Relaxed structures: MgHgZn3S5

In MgHgZn3S5, every S atom was replaced by Se or Te. Each began in the structure of MgHgZn3S5, and the atoms and the lattice relaxed within its symmetry.

MgHgZn3S5 (R3m), relaxed in PBE (VASP):
{"group": "R3m", "cell": {"a": 3.952, "c": 48.83}, "sites": [["Hg", "3a", 0, 0, 0.2688], ["Mg", "3a", 0, 0, 0.4654], ["S", "3a", 0, 0, 0.0511], ["S", "3a", 0, 0, 0.3211], ["S", "3a", 0, 0, 0.5159], ["S", "3a", 0, 0, 0.7813], ["S", "3a", 0, 0, 0.9125], ["Zn", "3a", 0, 0, 0.0028], ["Zn", "3a", 0, 0, 0.7331], ["Zn", "3a", 0, 0, 0.8646]]}

MgHgZn3Se5 (Cm), held on the lattice of MgHgZn3S5, relaxed in PBE (VASP):
{"group": "Cm", "cell": {"a": 6.846, "b": 3.951, "c": 16.436, "beta": 97.98}, "sites": [["Hg", "2a", 0.2311, 0.5, 0.1917], ["Mg", "2a", 0.034, 0.5, 0.6031], ["Se", "2a", 0.088, 0, 0.263], ["Se", "2a", 0.1788, 0.5, 0.0357], ["Se", "2a", 0.2185, 0, 0.6562], ["Se", "2a", 0.449, 0.5, 0.8464], ["Se", "2a", 0.4834, 0, 0.452], ["Zn", "2a", 0.1353, 0, 0.4078], ["Zn", "2a", 0.2675, 0, 0.8019], ["Zn", "2a", 0.4976, 0.5, 0.9923]]}
